ZrScCu2Si2 (Pmn21)

ZrScCu2Si2 was built from ZrCuSi (Pnma) by making a 2 + 2 superlattice of Zr and Sc (100) planes.

How was it computed?
r2SCAN: meta-GGA DFT (VASP), gave the structure
PBEsol: plane-wave DFT (VASP), relaxed for itself
PET-OMat-S: machine-learned potential, relaxed for itself

Computing times, on virtual CPUs of a shared Intel Xeon server
Method | k-points | One run
r2SCAN (VASP) | 8×4×3 | not given
r2SCAN (GPAW) | 8×4×3 | 30 min on 8 CPUs
PBEsol (VASP) | 8×4×3 | not given
PET-OMat-S | n/a | under 1 s on 1 CPU
One run is the wall time to compute the 24-atom cell from scratch, at fixed geometry with those k-points, plus any analysis of its bands, orbitals and charges, which differs between methods.

The density of states is a broadened average over interpolated bands, and can be 20% or more from the value at the Fermi level itself.

Where are the atoms?
data_ZrScCu2Si2
_symmetry_space_group_name_H-M 'Pmn21'
_symmetry_Int_Tables_number 31
_cell_length_a 3.958
_cell_length_b 13.031
_cell_length_c 7.217
_cell_angle_alpha 90
_cell_angle_beta 90
_cell_angle_gamma 90
loop_
_atom_site_label
_atom_site_fract_x
_atom_site_fract_y
_atom_site_fract_z
Si1 0 0.4859 0.3976
Si2 0 0.9865 0.4006
Si3 0 0.2355 0.1012
Si4 0 0.7375 0.101
Cu1 0 0.5426 0.0729
Cu2 0 0.0404 0.0747
Cu3 0 0.2915 0.4254
Cu4 0 0.7919 0.4269
Sc1 0 0.6218 0.6994
Zr1 0 0.1198 0.6964
Sc2 0 0.3717 0.7995
Zr2 0 0.8713 0.8043

What does the calculation predict?
Formation energy (eV/atom): r2SCAN gives −0.695, PBEsol gives −0.720, PET-OMat-S gives −0.660
Volume per atom (Å³): r2SCAN gives 15.51, PBEsol gives 15.20, PET-OMat-S gives 15.61
Bulk modulus (GPa): PET-OMat-S gives 128
Density of states within 0.4 eV of E_F (states/eV per atom): r2SCAN gives 0.42, PBEsol gives 0.47

It has no band gap in r2SCAN, and the states at the Fermi level are mainly Sc d and Zr d.

What is known of its stability?
At 0 K, PET-OMat-S finds no imaginary vibration in a supercell of 48 atoms.